ZrTi2MoSi8 (C222)

The starting structure is that of TiSi2 (Fddd), with 1/4 of the Ti replaced by Mo and 1/4 of the Ti replaced by Zr in one ordered arrangement.

GPAW relaxed the cell in PBE, with GPAW's PBE PAW data sets, plane waves to 550 eV, Gaussian smearing of 0.1 eV. A copy was also relaxed with the machine-learned potential SevenNet-0.

Computing times, on virtual CPUs of a shared server
Method | k-points | One run
PBE (GPAW) | 5×5×6 | 2.6 min on 6 CPUs
SevenNet-0 | n/a | under 1 s on 1 CPU
One run is the wall time to compute the 12-atom cell from scratch, at fixed geometry with those k-points, plus any analysis of its bands, orbitals and charges, which differs between methods.

The density of states is a broadened average over interpolated bands, and can be 20% or more from the value at the Fermi level itself.

data_ZrTi2MoSi8
_symmetry_space_group_name_H-M 'C222'
_symmetry_Int_Tables_number 21
_cell_length_a 8.37
_cell_length_b 8.673
_cell_length_c 4.842
_cell_angle_alpha 90
_cell_angle_beta 90
_cell_angle_gamma 90
loop_
_atom_site_label
_atom_site_fract_x
_atom_site_fract_y
_atom_site_fract_z
Si1 0.0943 0.2444 0.7448
Si2 0.1585 0 0
Si3 0.3339 0 0.5
Ti1 0.25 0.25 0.2464
Zr1 0 0.5 0
Mo1 0 0 0.5

Property | Method and value
Formation energy (eV/atom) | PBE gives −0.516, SevenNet-0 gives −0.578
Volume per atom (Å³) | PBE gives 14.64, SevenNet-0 gives 14.64
Bulk modulus (GPa) | SevenNet-0 gives 148
Density of states within 0.4 eV of E_F (states/eV per atom) | PBE gives 0.35

It has no band gap in PBE.

At 0 K, SevenNet-0 finds no imaginary vibration in a supercell of 24 atoms.